Relaxed structures: TaMoCN

In TaMoCN, one C atom in 7 was replaced by B, F or Ge. All runs used one cell of 28 atoms, in which the atoms and the lattice relaxed.

B substituting for C in TaMoCN (R3m), 1 in 7, relaxed in PBEsol (VASP):
{"group": "R3", "cell": {"a": 8.221, "c": 15.328}, "sites": [["B", "3a", 0, 0, 0.9405], ["C", "9b", 0.0445, 0.8099, 0.5953], ["C", "9b", 0.1503, 0.4313, 0.928], ["Mo", "3a", 0, 0, 0.666], ["Mo", "9b", 0.0575, 0.8163, 0.3319], ["Mo", "9b", 0.1244, 0.4074, 0.6681], ["N", "3a", 0, 0, 0.4357], ["N", "9b", 0.0487, 0.8092, 0.1002], ["N", "9b", 0.145, 0.4301, 0.4361], ["Ta", "3a", 0, 0, 0.1783], ["Ta", "9b", 0.0454, 0.8104, 0.8519], ["Ta", "9b", 0.1413, 0.4273, 0.1817]]}

F substituting for C in TaMoCN (R3m), 1 in 7, relaxed in PBEsol (VASP):
{"group": "R3", "cell": {"a": 8.256, "c": 15.245}, "sites": [["C", "9b", 0.0461, 0.811, 0.0209], ["C", "9b", 0.1375, 0.4195, 0.3629], ["F", "3a", 0, 0, 0.3484], ["Mo", "3a", 0, 0, 0.0981], ["Mo", "9b", 0.0454, 0.7995, 0.7606], ["Mo", "9b", 0.1253, 0.3812, 0.1164], ["N", "3a", 0, 0, 0.8633], ["N", "9b", 0.059, 0.8273, 0.5193], ["N", "9b", 0.157, 0.4368, 0.8677], ["Ta", "3a", 0, 0, 0.6128], ["Ta", "9b", 0.059, 0.7883, 0.2676], ["Ta", "9b", 0.1334, 0.4275, 0.6104]]}

Ge substituting for C in TaMoCN (R3m), 1 in 7, relaxed in PBEsol (VASP):
{"group": "R3", "cell": {"a": 8.35, "c": 15.458}, "sites": [["C", "9b", 0.0458, 0.8109, 0.5947], ["C", "9b", 0.1479, 0.4368, 0.9257], ["Ge", "3a", 0, 0, 0.9565], ["Mo", "3a", 0, 0, 0.6665], ["Mo", "9b", 0.0447, 0.8062, 0.3287], ["Mo", "9b", 0.0886, 0.3655, 0.6734], ["N", "3a", 0, 0, 0.4356], ["N", "9b", 0.0593, 0.8149, 0.0997], ["N", "9b", 0.1499, 0.4285, 0.4391], ["Ta", "3a", 0, 0, 0.1763], ["Ta", "9b", 0.0486, 0.7997, 0.8453], ["Ta", "9b", 0.1456, 0.4312, 0.1817]]}
